Relaxed structures: In4N2PAs

In In4N2PAs, one P atom in 4 was replaced by Si, Ge or Te. All runs used one cell of 32 atoms, in which the atoms and the lattice relaxed.

In4N2PAs (P3m1), relaxed in HSE06:
{"group": "P3m1", "cell": {"a": 3.869, "c": 12.795}, "sites": [["As", "1c", "2/3", "1/3", 0.5829], ["In", "1b", "1/3", "2/3", 0.0001], ["In", "1b", "1/3", "2/3", 0.4897], ["In", "1c", "2/3", "1/3", 0.2108], ["In", "1c", "2/3", "1/3", 0.7908], ["N", "1b", "1/3", "2/3", 0.832], ["N", "1c", "2/3", "1/3", 0.0411], ["P", "1b", "1/3", "2/3", 0.2927]]}

In4N2PAs (P3m1), relaxed in HISS:
{"group": "P3m1", "cell": {"a": 3.843, "c": 12.681}, "sites": [["As", "1b", "1/3", "2/3", 0.5826], ["In", "1b", "1/3", "2/3", 0.2113], ["In", "1b", "1/3", "2/3", 0.79], ["In", "1c", "2/3", "1/3", 0.4904], ["In", "1c", "2/3", "1/3", 0.9998], ["N", "1b", "1/3", "2/3", 0.0413], ["N", "1c", "2/3", "1/3", 0.8318], ["P", "1c", "2/3", "1/3", 0.2928]]}

Si substituting for P in In4N2PAs (P3m1), 1 in 4, relaxed in r2SCAN:
{"group": "P3m1", "cell": {"a": 7.728, "c": 12.896}, "sites": [["As", "1c", "2/3", "1/3", 0.4192], ["As", "3d", 0.1676, 0.3352, 0.414], ["In", "1a", 0, 0, 0.0003], ["In", "1a", 0, 0, 0.5071], ["In", "1c", "2/3", "1/3", 0.2114], ["In", "1c", "2/3", "1/3", 0.7861], ["In", "3d", 0.0023, 0.5011, 0.5118], ["In", "3d", 0.1641, 0.3281, 0.7926], ["In", "3d", 0.167, 0.334, 0.2075], ["In", "3d", 0.5009, 0.0018, 0.0003], ["N", "1a", 0, 0, 0.168], ["N", "1c", "2/3", "1/3", 0.956], ["N", "3d", 0.1676, 0.3352, 0.9619], ["N", "3d", 0.501, 0.0019, 0.1679], ["P", "3d", 0.0043, 0.5022, 0.7075], ["Si", "1a", 0, 0, 0.7016]]}

Si substituting for P in In4N2PAs (P3m1), 1 in 4, relaxed in PBEsol:
{"group": "P3m1", "cell": {"a": 7.67, "c": 12.928}, "sites": [["As", "1c", "2/3", "1/3", 0.4184], ["As", "3d", 0.1686, 0.3372, 0.413], ["In", "1a", 0, 0, 0.0006], ["In", "1a", 0, 0, 0.506], ["In", "1c", "2/3", "1/3", 0.2107], ["In", "1c", "2/3", "1/3", 0.7869], ["In", "3d", 0.0019, 0.5009, 0.5136], ["In", "3d", 0.1635, 0.3269, 0.794], ["In", "3d", 0.1671, 0.3342, 0.2069], ["In", "3d", 0.5011, 0.0021, 0.0002], ["N", "1a", 0, 0, 0.1681], ["N", "1c", "2/3", "1/3", 0.9557], ["N", "3d", 0.1674, 0.3348, 0.9619], ["N", "3d", 0.501, 0.002, 0.1675], ["P", "3d", 0.005, 0.5025, 0.7076], ["Si", "1a", 0, 0, 0.6995]]}

Si substituting for P in In4N2PAs (P3m1), 1 in 4, relaxed in HSE06:
{"group": "P3m1", "cell": {"a": 7.71, "c": 12.884}, "sites": [["As", "1c", "2/3", "1/3", 0.419], ["As", "3d", 0.1678, 0.3356, 0.414], ["In", "1a", 0, 0, 0.0004], ["In", "1a", 0, 0, 0.5067], ["In", "1c", "2/3", "1/3", 0.2114], ["In", "1c", "2/3", "1/3", 0.7863], ["In", "3d", 0.002, 0.501, 0.5121], ["In", "3d", 0.1641, 0.3281, 0.7926], ["In", "3d", 0.167, 0.334, 0.2078], ["In", "3d", 0.5008, 0.0017, 0.0005], ["N", "1a", 0, 0, 0.1677], ["N", "1c", "2/3", "1/3", 0.9558], ["N", "3d", 0.1675, 0.3351, 0.9615], ["N", "3d", 0.5009, 0.0019, 0.1676], ["P", "3d", 0.0042, 0.5021, 0.7076], ["Si", "1a", 0, 0, 0.7012]]}

Si substituting for P in In4N2PAs (P3m1), 1 in 4, relaxed in HISS:
{"group": "P3m1", "cell": {"a": 7.656, "c": 12.782}, "sites": [["As", "1c", "2/3", "1/3", 0.4193], ["As", "3d", 0.1676, 0.3352, 0.4143], ["In", "1a", 0, 0, 0.0005], ["In", "1a", 0, 0, 0.5068], ["In", "1c", "2/3", "1/3", 0.212], ["In", "1c", "2/3", "1/3", 0.786], ["In", "3d", 0.0022, 0.5011, 0.5116], ["In", "3d", 0.1642, 0.3285, 0.7921], ["In", "3d", 0.167, 0.334, 0.2085], ["In", "3d", 0.5007, 0.0015, 0.0007], ["N", "1a", 0, 0, 0.1677], ["N", "1c", "2/3", "1/3", 0.9557], ["N", "3d", 0.1676, 0.3351, 0.9612], ["N", "3d", 0.5009, 0.0019, 0.1677], ["P", "3d", 0.0041, 0.502, 0.7075], ["Si", "1a", 0, 0, 0.7015]]}

Ge substituting for P in In4N2PAs (P3m1), 1 in 4, relaxed in r2SCAN:
{"group": "P3m1", "cell": {"a": 7.732, "c": 12.92}, "sites": [["As", "1c", "2/3", "1/3", 0.4195], ["As", "3d", 0.169, 0.338, 0.4135], ["Ge", "1a", 0, 0, 0.6987], ["In", "1a", 0, 0, 0.0006], ["In", "1a", 0, 0, 0.5022], ["In", "1c", "2/3", "1/3", 0.2119], ["In", "1c", "2/3", "1/3", 0.7868], ["In", "3d", 0.0018, 0.5009, 0.5119], ["In", "3d", 0.1653, 0.3305, 0.7936], ["In", "3d", 0.1671, 0.3341, 0.2076], ["In", "3d", 0.5011, 0.0022, 0.0009], ["N", "1a", 0, 0, 0.168], ["N", "1c", "2/3", "1/3", 0.9561], ["N", "3d", 0.1676, 0.3353, 0.9623], ["N", "3d", 0.5011, 0.0022, 0.168], ["P", "3d", 0.0038, 0.5019, 0.7076]]}

Ge substituting for P in In4N2PAs (P3m1), 1 in 4, relaxed in PBEsol:
{"group": "P3m1", "cell": {"a": 7.672, "c": 12.958}, "sites": [["As", "1c", "2/3", "1/3", 0.4185], ["As", "3d", 0.171, 0.3419, 0.4126], ["Ge", "1a", 0, 0, 0.6951], ["In", "1a", 0, 0, 0.0013], ["In", "1a", 0, 0, 0.4991], ["In", "1c", "2/3", "1/3", 0.2108], ["In", "1c", "2/3", "1/3", 0.7878], ["In", "3d", 0.0006, 0.5003, 0.5143], ["In", "3d", 0.1642, 0.3283, 0.7951], ["In", "3d", 0.1672, 0.3345, 0.207], ["In", "3d", 0.5012, 0.0025, 0.0007], ["N", "1a", 0, 0, 0.1685], ["N", "1c", "2/3", "1/3", 0.9559], ["N", "3d", 0.1674, 0.3348, 0.9624], ["N", "3d", 0.5011, 0.0023, 0.1675], ["P", "3d", 0.0047, 0.5023, 0.7081]]}

Ge substituting for P in In4N2PAs (P3m1), 1 in 4, relaxed in HSE06:
{"group": "P3m1", "cell": {"a": 7.717, "c": 12.904}, "sites": [["As", "1c", "2/3", "1/3", 0.4195], ["As", "3d", 0.1696, 0.3391, 0.4137], ["Ge", "1a", 0, 0, 0.6975], ["In", "1a", 0, 0, 0.0009], ["In", "1a", 0, 0, 0.5006], ["In", "1c", "2/3", "1/3", 0.212], ["In", "1c", "2/3", "1/3", 0.7869], ["In", "3d", 0.0013, 0.5006, 0.5122], ["In", "3d", 0.1651, 0.3302, 0.7937], ["In", "3d", 0.1671, 0.3343, 0.208], ["In", "3d", 0.5011, 0.0021, 0.0011], ["N", "1a", 0, 0, 0.1679], ["N", "1c", "2/3", "1/3", 0.956], ["N", "3d", 0.1676, 0.3351, 0.9619], ["N", "3d", 0.5011, 0.0022, 0.1678], ["P", "3d", 0.0038, 0.5019, 0.7079]]}

Ge substituting for P in In4N2PAs (P3m1), 1 in 4, relaxed in HISS:
{"group": "P3m1", "cell": {"a": 7.663, "c": 12.803}, "sites": [["As", "1c", "2/3", "1/3", 0.4196], ["As", "3d", 0.1693, 0.3386, 0.414], ["Ge", "1a", 0, 0, 0.6978], ["In", "1a", 0, 0, 0.001], ["In", "1a", 0, 0, 0.501], ["In", "1c", "2/3", "1/3", 0.2124], ["In", "1c", "2/3", "1/3", 0.7866], ["In", "3d", 0.0013, 0.5007, 0.5118], ["In", "3d", 0.1651, 0.3302, 0.7931], ["In", "3d", 0.1671, 0.3342, 0.2087], ["In", "3d", 0.5009, 0.0019, 0.0013], ["N", "1a", 0, 0, 0.1679], ["N", "1c", "2/3", "1/3", 0.9558], ["N", "3d", 0.1676, 0.3352, 0.9615], ["N", "3d", 0.5011, 0.0021, 0.1678], ["P", "3d", 0.0037, 0.5019, 0.7077]]}

Te substituting for P in In4N2PAs (P3m1), 1 in 4, relaxed in r2SCAN:
{"group": "P3m1", "cell": {"a": 7.821, "c": 12.948}, "sites": [["As", "1c", "2/3", "1/3", 0.4197], ["As", "3d", 0.1785, 0.3569, 0.4144], ["In", "1a", 0, 0, 0.0041], ["In", "1a", 0, 0, 0.4585], ["In", "1c", "2/3", "1/3", 0.2107], ["In", "1c", "2/3", "1/3", 0.794], ["In", "3d", 0.1685, 0.3371, 0.2084], ["In", "3d", 0.1742, 0.3484, 0.797], ["In", "3d", 0.5016, 0.0033, 0.0031], ["In", "3d", 0.5028, 0.0055, 0.5131], ["N", "1a", 0, 0, 0.1716], ["N", "1c", "2/3", "1/3", 0.9612], ["N", "3d", 0.1663, 0.3326, 0.9628], ["N", "3d", 0.5009, 0.0019, 0.1691], ["P", "3d", 0.5009, 0.0019, 0.7106], ["Te", "1a", 0, 0, 0.6846]]}

Te substituting for P in In4N2PAs (P3m1), 1 in 4, relaxed in PBEsol:
{"group": "P3m1", "cell": {"a": 7.757, "c": 12.964}, "sites": [["As", "1c", "2/3", "1/3", 0.4176], ["As", "3d", 0.1811, 0.3622, 0.414], ["In", "1a", 0, 0, 0.0046], ["In", "1a", 0, 0, 0.4549], ["In", "1c", "2/3", "1/3", 0.2081], ["In", "1c", "2/3", "1/3", 0.7958], ["In", "3d", 0.1686, 0.3372, 0.2079], ["In", "3d", 0.1724, 0.3448, 0.7975], ["In", "3d", 0.5012, 0.0023, 0.0026], ["In", "3d", 0.5041, 0.0082, 0.5163], ["N", "1a", 0, 0, 0.1724], ["N", "1c", "2/3", "1/3", 0.9622], ["N", "3d", 0.166, 0.332, 0.9629], ["N", "3d", 0.5008, 0.0017, 0.1688], ["P", "3d", 0.501, 0.002, 0.7116], ["Te", "1a", 0, 0, 0.6802]]}

Te substituting for P in In4N2PAs (P3m1), 1 in 4, relaxed in HSE06:
{"group": "P3m1", "cell": {"a": 7.803, "c": 12.943}, "sites": [["As", "1c", "2/3", "1/3", 0.4195], ["As", "3d", 0.1784, 0.3569, 0.4146], ["In", "1a", 0, 0, 0.0042], ["In", "1a", 0, 0, 0.4595], ["In", "1c", "2/3", "1/3", 0.2105], ["In", "1c", "2/3", "1/3", 0.7943], ["In", "3d", 0.1685, 0.337, 0.2085], ["In", "3d", 0.1743, 0.3486, 0.797], ["In", "3d", 0.5015, 0.0031, 0.0033], ["In", "3d", 0.5029, 0.0058, 0.5132], ["N", "1a", 0, 0, 0.1712], ["N", "1c", "2/3", "1/3", 0.961], ["N", "3d", 0.1663, 0.3327, 0.9623], ["N", "3d", 0.5009, 0.0018, 0.1688], ["P", "3d", 0.501, 0.0021, 0.7105], ["Te", "1a", 0, 0, 0.6854]]}

Te substituting for P in In4N2PAs (P3m1), 1 in 4, relaxed in HISS:
{"group": "P3m1", "cell": {"a": 7.744, "c": 12.857}, "sites": [["As", "1c", "2/3", "1/3", 0.4199], ["As", "3d", 0.1778, 0.3555, 0.4143], ["In", "1a", 0, 0, 0.0042], ["In", "1a", 0, 0, 0.4614], ["In", "1c", "2/3", "1/3", 0.2115], ["In", "1c", "2/3", "1/3", 0.794], ["In", "3d", 0.1685, 0.3369, 0.2087], ["In", "3d", 0.1747, 0.3494, 0.797], ["In", "3d", 0.5016, 0.0033, 0.0036], ["In", "3d", 0.5024, 0.0048, 0.5126], ["N", "1a", 0, 0, 0.171], ["N", "1c", "2/3", "1/3", 0.9604], ["N", "3d", 0.1664, 0.3328, 0.9619], ["N", "3d", 0.5009, 0.0018, 0.1689], ["P", "3d", 0.501, 0.002, 0.71], ["Te", "1a", 0, 0, 0.6863]]}
